Relaxed structures: Pt3Ni4

In Pt3Ni4, every Ni atom was replaced by Mn, Fe or Pd. Each began in the structure of Pt3Ni4, and the atoms and the lattice relaxed within its symmetry.

Pt3Ni4 (R3), spin-polarized, relaxed in PBEsol:
{"group": "R3", "cell": {"a": 6.895, "c": 6.42}, "sites": [["Ni", "3a", 0, 0, 0.0004], ["Ni", "9b", 0.1471, 0.4344, 0.9913], ["Pt", "9b", 0.0574, 0.8112, 0.6602]]}

Pt3Ni4 (R3), spin-polarized, relaxed in r2SCAN+rVV10:
{"group": "R3", "cell": {"a": 6.905, "c": 6.461}, "sites": [["Ni", "3a", 0, 0, 0.0006], ["Ni", "9b", 0.1469, 0.4344, 0.991], ["Pt", "9b", 0.0572, 0.8105, 0.6605]]}

Pt3Ni4 (R3), spin-polarized, relaxed in HSE06:
{"group": "R3", "cell": {"a": 7.029, "c": 6.572}, "sites": [["Ni", "3a", 0, 0, 0.9975], ["Ni", "9b", 0.1498, 0.4361, 0.9896], ["Pt", "9b", 0.0539, 0.809, 0.6628]]}

Pt3Mn4 (R3), spin-polarized, not the ground state, relaxed in r2SCAN:
{"group": "R3", "cell": {"a": 7.331, "c": 6.863}, "sites": [["Mn", "3a", 0, 0, 0.9692], ["Mn", "9b", 0.147, 0.428, 0.0027], ["Pt", "9b", 0.0604, 0.8116, 0.6592]]}

Pt3Mn4 (R3), spin-polarized, not the ground state, relaxed in PBEsol:
{"group": "R3", "cell": {"a": 7.177, "c": 6.67}, "sites": [["Mn", "3a", 0, 0, 0.977], ["Mn", "9b", 0.1478, 0.4306, 0.999], ["Pt", "9b", 0.0565, 0.8103, 0.6603]]}

Pt3Mn4 (R3), spin-polarized, not the ground state, relaxed in r2SCAN+rVV10:
{"group": "R3", "cell": {"a": 7.295, "c": 6.829}, "sites": [["Mn", "3a", 0, 0, 0.971], ["Mn", "9b", 0.1469, 0.4284, 0.0019], ["Pt", "9b", 0.0598, 0.8115, 0.6594]]}

Pt3Mn4 (R3), spin-polarized, not the ground state, relaxed in HSE06:
{"group": "R3", "cell": {"a": 7.413, "c": 7.112}, "sites": [["Mn", "3a", 0, 0, 0.9463], ["Mn", "9b", 0.1391, 0.4204, 0.0137], ["Pt", "9b", 0.058, 0.8043, 0.6558]]}

Pt3Fe4 (R3), spin-polarized, relaxed in r2SCAN:
{"group": "R3", "cell": {"a": 7.048, "c": 6.706}, "sites": [["Fe", "3a", 0, 0, 0.9852], ["Fe", "9b", 0.1493, 0.4389, 0.9948], ["Pt", "9b", 0.0593, 0.8111, 0.6617]]}

Pt3Fe4 (R3), spin-polarized, relaxed in PBEsol:
{"group": "R3", "cell": {"a": 6.976, "c": 6.584}, "sites": [["Fe", "3a", 0, 0, 0.9899], ["Fe", "9b", 0.1503, 0.4391, 0.9928], ["Pt", "9b", 0.0586, 0.8112, 0.6622]]}

Pt3Fe4 (R3), spin-polarized, relaxed in r2SCAN+rVV10:
{"group": "R3", "cell": {"a": 7.023, "c": 6.676}, "sites": [["Fe", "3a", 0, 0, 0.9858], ["Fe", "9b", 0.1492, 0.4387, 0.9947], ["Pt", "9b", 0.0592, 0.8112, 0.6616]]}

Pt3Fe4 (R3), spin-polarized, relaxed in HSE06:
{"group": "R3", "cell": {"a": 7.196, "c": 6.702}, "sites": [["Fe", "3a", 0, 0, 0.9731], ["Fe", "9b", 0.1479, 0.4294, 0.9993], ["Pt", "9b", 0.0602, 0.8128, 0.6613]]}

Pt3Pd4 (R3), relaxed in PBEsol:
{"group": "R3", "cell": {"a": 7.281, "c": 6.731}, "sites": [["Pd", "3a", 0, 0, 0.9905], ["Pd", "9b", 0.1434, 0.4282, 0.9945], ["Pt", "9b", 0.0463, 0.8083, 0.6603]]}

Pt3Pd4 (R3), relaxed in r2SCAN+rVV10:
{"group": "R3", "cell": {"a": 7.304, "c": 6.748}, "sites": [["Pd", "3a", 0, 0, 0.9902], ["Pd", "9b", 0.1435, 0.4282, 0.9945], ["Pt", "9b", 0.0462, 0.8082, 0.6604]]}

Pt3Pd4 (R3), relaxed in HSE06:
{"group": "R3", "cell": {"a": 7.363, "c": 6.682}, "sites": [["Pd", "3a", 0, 0, 0.9865], ["Pd", "9b", 0.1428, 0.4301, 0.9955], ["Pt", "9b", 0.0481, 0.8082, 0.6606]]}

Pt3Pd4 (R3), held on the lattice of Pt3Ni4, relaxed in r2SCAN:
{"group": "R3", "cell": {"a": 6.93, "c": 6.491}, "sites": [["Pd", "3a", 0, 0, 0.9932], ["Pd", "9b", 0.1436, 0.4288, 0.9936], ["Pt", "9b", 0.0475, 0.8089, 0.6603]]}

Pt3Pd4 (R3), held on the lattice of Pt3Ni4, relaxed in PBEsol:
{"group": "R3", "cell": {"a": 6.895, "c": 6.42}, "sites": [["Pd", "3a", 0, 0, 0.9934], ["Pd", "9b", 0.1435, 0.4289, 0.9936], ["Pt", "9b", 0.0477, 0.8089, 0.6603]]}

Pt3Pd4 (R3), held on the lattice of Pt3Ni4, relaxed in r2SCAN+rVV10:
{"group": "R3", "cell": {"a": 6.905, "c": 6.462}, "sites": [["Pd", "3a", 0, 0, 0.9933], ["Pd", "9b", 0.1436, 0.4289, 0.9936], ["Pt", "9b", 0.0476, 0.8089, 0.6603]]}

Pt3Pd4 (R3), held on the lattice of Pt3Ni4, relaxed in HSE06:
{"group": "R3", "cell": {"a": 7.028, "c": 6.573}, "sites": [["Pd", "3a", 0, 0, 0.9919], ["Pd", "9b", 0.1437, 0.4288, 0.9941], ["Pt", "9b", 0.0476, 0.8091, 0.6603]]}
